Relaxed structures: V2AlC

In V2AlC, one V atom in 16 was replaced by Cr or Hf. All runs used one cell of 32 atoms, in which the atoms and the lattice relaxed.

Cr substituting for V in V2AlC (P63/mmc), 1 in 16, relaxed in r2SCAN:
{"group": "P3m1", "cell": {"a": 5.764, "c": 13.073}, "sites": [["Al", "1a", 0, 0, 0.2504], ["Al", "1c", "2/3", "1/3", 0.75], ["Al", "3d", 0.1649, 0.3297, 0.7483], ["Al", "3d", 0.5, 0, 0.2506], ["C", "1b", "1/3", "2/3", 0.5002], ["C", "1b", "1/3", "2/3", 0.9997], ["C", "3d", 0.3325, 0.1662, 0.5013], ["C", "3d", 0.3336, 0.1668, 0.9997], ["Cr", "1a", 0, 0, 0.5842], ["V", "1a", 0, 0, 0.9144], ["V", "1c", "2/3", "1/3", 0.0859], ["V", "1c", "2/3", "1/3", 0.4152], ["V", "3d", 0.0003, 0.5001, 0.9131], ["V", "3d", 0.0006, 0.5003, 0.5858], ["V", "3d", 0.1664, 0.3328, 0.4152], ["V", "3d", 0.1667, 0.3334, 0.086]]}

Cr substituting for V in V2AlC (P63/mmc), 1 in 16, relaxed in PBEsol:
{"group": "P3m1", "cell": {"a": 5.749, "c": 12.984}, "sites": [["Al", "1a", 0, 0, 0.2503], ["Al", "1c", "2/3", "1/3", 0.75], ["Al", "3d", 0.1649, 0.3298, 0.7483], ["Al", "3d", 0.5, 0.0001, 0.2505], ["C", "1b", "1/3", "2/3", 0.5002], ["C", "1b", "1/3", "2/3", 0.9997], ["C", "3d", 0.3324, 0.1662, 0.5013], ["C", "3d", 0.3337, 0.1668, 0.9997], ["Cr", "1a", 0, 0, 0.5836], ["V", "1a", 0, 0, 0.9149], ["V", "1c", "2/3", "1/3", 0.0853], ["V", "1c", "2/3", "1/3", 0.4156], ["V", "3d", 0.0003, 0.5001, 0.9137], ["V", "3d", 0.0006, 0.5003, 0.5856], ["V", "3d", 0.1665, 0.3329, 0.4155], ["V", "3d", 0.1667, 0.3335, 0.0854]]}

Cr substituting for V in V2AlC (P63/mmc), 1 in 16, relaxed in HSE06:
{"group": "P3m1", "cell": {"a": 5.733, "c": 12.953}, "sites": [["Al", "1a", 0, 0, 0.2504], ["Al", "1c", "2/3", "1/3", 0.75], ["Al", "3d", 0.0002, 0.5001, 0.2507], ["Al", "3d", 0.1648, 0.3295, 0.748], ["C", "1b", "1/3", "2/3", 0.5002], ["C", "1b", "1/3", "2/3", 0.9996], ["C", "3d", 0.3333, 0.1666, 0.5014], ["C", "3d", 0.3337, 0.1668, 0.9997], ["Cr", "1a", 0, 0, 0.5835], ["V", "1a", 0, 0, 0.9146], ["V", "1c", "2/3", "1/3", 0.0857], ["V", "1c", "2/3", "1/3", 0.4156], ["V", "3d", 0.0003, 0.5002, 0.9132], ["V", "3d", 0.0007, 0.5004, 0.5854], ["V", "3d", 0.1664, 0.3328, 0.416], ["V", "3d", 0.1668, 0.3335, 0.0858]]}

Hf substituting for V in V2AlC (P63/mmc), 1 in 16, relaxed in r2SCAN:
{"group": "P3m1", "cell": {"a": 5.813, "c": 13.229}, "sites": [["Al", "1a", 0, 0, 0.249], ["Al", "1c", "2/3", "1/3", 0.7491], ["Al", "3d", 0.0013, 0.5007, 0.2482], ["Al", "3d", 0.173, 0.3461, 0.7572], ["C", "1b", "1/3", "2/3", 0.0015], ["C", "1b", "1/3", "2/3", 0.4985], ["C", "3d", 0.3326, 0.1663, 0.0015], ["C", "3d", 0.3415, 0.1707, 0.494], ["Hf", "1a", 0, 0, 0.5941], ["V", "1a", 0, 0, 0.9148], ["V", "1c", "2/3", "1/3", 0.0865], ["V", "1c", "2/3", "1/3", 0.4095], ["V", "3d", 0.1664, 0.3329, 0.086], ["V", "3d", 0.1674, 0.3348, 0.4115], ["V", "3d", 0.5007, 0.0014, 0.9178], ["V", "3d", 0.501, 0.002, 0.5828]]}

Hf substituting for V in V2AlC (P63/mmc), 1 in 16, relaxed in PBEsol:
{"group": "P3m1", "cell": {"a": 5.798, "c": 13.139}, "sites": [["Al", "1a", 0, 0, 0.2488], ["Al", "1c", "2/3", "1/3", 0.7491], ["Al", "3d", 0.0013, 0.5006, 0.2482], ["Al", "3d", 0.173, 0.346, 0.7573], ["C", "1b", "1/3", "2/3", 0.0016], ["C", "1b", "1/3", "2/3", 0.4984], ["C", "3d", 0.3324, 0.1662, 0.0015], ["C", "3d", 0.3412, 0.1706, 0.494], ["Hf", "1a", 0, 0, 0.5938], ["V", "1a", 0, 0, 0.9157], ["V", "1c", "2/3", "1/3", 0.0859], ["V", "1c", "2/3", "1/3", 0.4097], ["V", "3d", 0.1665, 0.3329, 0.0855], ["V", "3d", 0.1674, 0.3349, 0.4119], ["V", "3d", 0.5007, 0.0013, 0.9184], ["V", "3d", 0.5011, 0.0023, 0.5821]]}

Hf substituting for V in V2AlC (P63/mmc), 1 in 16, relaxed in HSE06:
{"group": "P3m1", "cell": {"a": 5.776, "c": 13.15}, "sites": [["Al", "1a", 0, 0, 0.249], ["Al", "1c", "2/3", "1/3", 0.7488], ["Al", "3d", 0.0017, 0.5009, 0.2481], ["Al", "3d", 0.1731, 0.3461, 0.7582], ["C", "1b", "1/3", "2/3", 0.0016], ["C", "1b", "1/3", "2/3", 0.4985], ["C", "3d", 0.3326, 0.1663, 0.0017], ["C", "3d", 0.3426, 0.1713, 0.4933], ["Hf", "1a", 0, 0, 0.5945], ["V", "1a", 0, 0, 0.9153], ["V", "1c", "2/3", "1/3", 0.0866], ["V", "1c", "2/3", "1/3", 0.4088], ["V", "3d", 0.1664, 0.3328, 0.0858], ["V", "3d", 0.1674, 0.3348, 0.4115], ["V", "3d", 0.501, 0.002, 0.9184], ["V", "3d", 0.5015, 0.0031, 0.5821]]}
